Relaxed structures: BiSbOS2

Biaxial strain was applied to BiSbOS2 in the (001) plane. Positive strain is tensile. Indices refer to the conventional cell of the ordered crystal (P4/nmm). The atoms and the rest of the lattice relaxed, so that the only stress is the imposed one.

BiSbOS2 (P4/nmm), -3% biaxial strain in the (001) plane, relaxed in r2SCAN+D3(BJ) (our DFT code):
{"group": "P4/nmm", "origin": 2, "cell": {"a": 3.774, "c": 14.017}, "sites": [["Bi", "2c", 0.25, 0.25, 0.9067], ["O", "2a", 0.25, 0.75, 0], ["S", "2c", 0.25, 0.25, 0.1953], ["S", "2c", 0.25, 0.25, 0.6115], ["Sb", "2c", 0.25, 0.25, 0.3665]]}

BiSbOS2 (P4/nmm), -3% biaxial strain in the (001) plane, relaxed in rVV10 (our DFT code):
{"group": "P4/nmm", "origin": 2, "cell": {"a": 3.844, "c": 14.265}, "sites": [["Bi", "2c", 0.25, 0.25, 0.9066], ["O", "2a", 0.25, 0.75, 0], ["S", "2c", 0.25, 0.25, 0.1956], ["S", "2c", 0.25, 0.25, 0.6074], ["Sb", "2c", 0.25, 0.25, 0.3672]]}

BiSbOS2 (P4/nmm), -3% biaxial strain in the (001) plane, relaxed in LDA (VASP):
{"group": "P4/nmm", "origin": 2, "cell": {"a": 3.744, "c": 13.812}, "sites": [["Bi", "2c", 0.25, 0.25, 0.9051], ["O", "2a", 0.25, 0.75, 0], ["S", "2c", 0.25, 0.25, 0.1955], ["S", "2c", 0.25, 0.25, 0.6068], ["Sb", "2c", 0.25, 0.25, 0.3703]]}

BiSbOS2 (P4/nmm), -1.5% biaxial strain in the (001) plane, relaxed in r2SCAN+D3(BJ) (our DFT code):
{"group": "P4/nmm", "origin": 2, "cell": {"a": 3.832, "c": 13.853}, "sites": [["Bi", "2c", 0.25, 0.25, 0.9069], ["O", "2a", 0.25, 0.75, 0], ["S", "2c", 0.25, 0.25, 0.1936], ["S", "2c", 0.25, 0.25, 0.6137], ["Sb", "2c", 0.25, 0.25, 0.3667]]}

BiSbOS2 (P4/nmm), -1.5% biaxial strain in the (001) plane, relaxed in rVV10 (our DFT code):
{"group": "P4/nmm", "origin": 2, "cell": {"a": 3.903, "c": 14.082}, "sites": [["Bi", "2c", 0.25, 0.25, 0.9067], ["O", "2a", 0.25, 0.75, 0], ["S", "2c", 0.25, 0.25, 0.1941], ["S", "2c", 0.25, 0.25, 0.6096], ["Sb", "2c", 0.25, 0.25, 0.3677]]}

BiSbOS2 (P4/nmm), -1.5% biaxial strain in the (001) plane, relaxed in LDA (VASP):
{"group": "P4/nmm", "origin": 2, "cell": {"a": 3.802, "c": 13.629}, "sites": [["Bi", "2c", 0.25, 0.25, 0.9051], ["O", "2a", 0.25, 0.75, 0], ["S", "2c", 0.25, 0.25, 0.1937], ["S", "2c", 0.25, 0.25, 0.6093], ["Sb", "2c", 0.25, 0.25, 0.3706]]}

BiSbOS2 (P4/nmm), +1.5% biaxial strain in the (001) plane, relaxed in r2SCAN+D3(BJ) (our DFT code):
{"group": "P4/nmm", "origin": 2, "cell": {"a": 3.949, "c": 13.558}, "sites": [["Bi", "2c", 0.25, 0.25, 0.9077], ["O", "2a", 0.25, 0.75, 0], ["S", "2c", 0.25, 0.25, 0.1905], ["S", "2c", 0.25, 0.25, 0.6174], ["Sb", "2c", 0.25, 0.25, 0.3669]]}

BiSbOS2 (P4/nmm), +1.5% biaxial strain in the (001) plane, relaxed in rVV10 (our DFT code):
{"group": "P4/nmm", "origin": 2, "cell": {"a": 4.022, "c": 13.751}, "sites": [["Bi", "2c", 0.25, 0.25, 0.9072], ["O", "2a", 0.25, 0.75, 0], ["S", "2c", 0.25, 0.25, 0.1913], ["S", "2c", 0.25, 0.25, 0.6136], ["Sb", "2c", 0.25, 0.25, 0.3686]]}

BiSbOS2 (P4/nmm), +1.5% biaxial strain in the (001) plane, relaxed in LDA (VASP):
{"group": "P4/nmm", "origin": 2, "cell": {"a": 3.918, "c": 13.306}, "sites": [["Bi", "2c", 0.25, 0.25, 0.9057], ["O", "2a", 0.25, 0.75, 0], ["S", "2c", 0.25, 0.25, 0.1902], ["S", "2c", 0.25, 0.25, 0.6135], ["Sb", "2c", 0.25, 0.25, 0.3711]]}

BiSbOS2 (P4/nmm), +3% biaxial strain in the (001) plane, relaxed in r2SCAN+D3(BJ) (our DFT code):
{"group": "P4/nmm", "origin": 2, "cell": {"a": 4.007, "c": 13.418}, "sites": [["Bi", "2c", 0.25, 0.25, 0.9082], ["O", "2a", 0.25, 0.75, 0], ["S", "2c", 0.25, 0.25, 0.1892], ["S", "2c", 0.25, 0.25, 0.6192], ["Sb", "2c", 0.25, 0.25, 0.3671]]}

BiSbOS2 (P4/nmm), +3% biaxial strain in the (001) plane, relaxed in rVV10 (our DFT code):
{"group": "P4/nmm", "origin": 2, "cell": {"a": 4.082, "c": 13.593}, "sites": [["Bi", "2c", 0.25, 0.25, 0.9076], ["O", "2a", 0.25, 0.75, 0], ["S", "2c", 0.25, 0.25, 0.19], ["S", "2c", 0.25, 0.25, 0.6156], ["Sb", "2c", 0.25, 0.25, 0.369]]}

BiSbOS2 (P4/nmm), +3% biaxial strain in the (001) plane, relaxed in LDA (VASP):
{"group": "P4/nmm", "origin": 2, "cell": {"a": 3.975, "c": 13.155}, "sites": [["Bi", "2c", 0.25, 0.25, 0.9062], ["O", "2a", 0.25, 0.75, 0], ["S", "2c", 0.25, 0.25, 0.1886], ["S", "2c", 0.25, 0.25, 0.6155], ["Sb", "2c", 0.25, 0.25, 0.3712]]}

BiSbOS2 (P4/nmm), +3% biaxial strain in the (001) plane, other dimensions held, relaxed in r2SCAN+D3(BJ) (our DFT code):
{"group": "P4/nmm", "origin": 2, "cell": {"a": 4.007, "c": 13.701}, "sites": [["Bi", "2c", 0.25, 0.25, 0.9097], ["O", "2a", 0.25, 0.75, 0], ["S", "2c", 0.25, 0.25, 0.1886], ["S", "2c", 0.25, 0.25, 0.6204], ["Sb", "2c", 0.25, 0.25, 0.3634]]}

BiSbOS2 (P4/nmm), +3% biaxial strain in the (001) plane, other dimensions held, relaxed in rVV10 (our DFT code):
{"group": "P4/nmm", "origin": 2, "cell": {"a": 4.082, "c": 13.911}, "sites": [["Bi", "2c", 0.25, 0.25, 0.9092], ["O", "2a", 0.25, 0.75, 0], ["S", "2c", 0.25, 0.25, 0.19], ["S", "2c", 0.25, 0.25, 0.6152], ["Sb", "2c", 0.25, 0.25, 0.3658]]}

BiSbOS2 (P4/nmm), +3% biaxial strain in the (001) plane, other dimensions held, relaxed in LDA (VASP):
{"group": "P4/nmm", "origin": 2, "cell": {"a": 3.975, "c": 13.463}, "sites": [["Bi", "2c", 0.25, 0.25, 0.9078], ["O", "2a", 0.25, 0.75, 0], ["S", "2c", 0.25, 0.25, 0.1889], ["S", "2c", 0.25, 0.25, 0.6151], ["Sb", "2c", 0.25, 0.25, 0.3682]]}
